Computed properties of Fe5NiC2 (C2)

This crystal was built from Ni3C (R-3c) by replacing 83.3% of the Ni by Fe in an ordered pattern.

Structure relaxed by PBEsol in a DFT program. Relaxed separately: the machine-learned potential PET-OMat-S.

Computing times, on virtual CPUs of a shared Intel Xeon (Granite Rapids) server
Method | k-points | One run
PBEsol | 10×10×10 | 2.8 min on 8 CPUs
PET-OMat-S | n/a | 1.8 s on 1 CPU
One run is the wall time to compute the 8-atom cell from scratch, at fixed geometry with those k-points, plus any analysis of its bands, orbitals and charges, which differs between methods.

The density of states is a broadened average over interpolated bands, and can be 20% or more from the value at the Fermi level itself. The formation energy's elemental references include diamond-cubic C. Bulk Fe5NiC2 was computed with parallel spins. At its relaxed geometry under PBEsol, the lower of two antiparallel starts ends about 80 meV per magnetic atom higher, and no other order was tried.

Monoclinic, C2 (No. 5), with a = 7.799 Å, b = 4.573 Å, c = 4.969 Å, β = 120.4°
C 4c (0.251, 0.249, 0.250)
Fe 4c (0.163, 0.907, 0.009), 4c (0.164, 0.095, 0.512), 2b (0, 0.576, 1/2)
Ni 2a (0, 0.423, 0)

Property | PBEsol | PET-OMat-S
Formation energy (eV/atom) | 0.019 | 0.043
Spin moment per atom (μB) | 1.08 | n/a
Volume per atom (Å³) | 9.55 | 9.98
Bulk modulus (GPa) | n/a | 201
Density of states within 0.4 eV of E_F (states/eV per atom) | 0.91 | n/a

It has no band gap in PBEsol, and the states at the Fermi level are mainly Fe d.

At 0 K, PET-OMat-S finds no imaginary vibration in a supercell of 64 atoms. Its PBEsol energy of mixing from Ni3C and Fe3C in the R-3c structure is +24 meV/atom.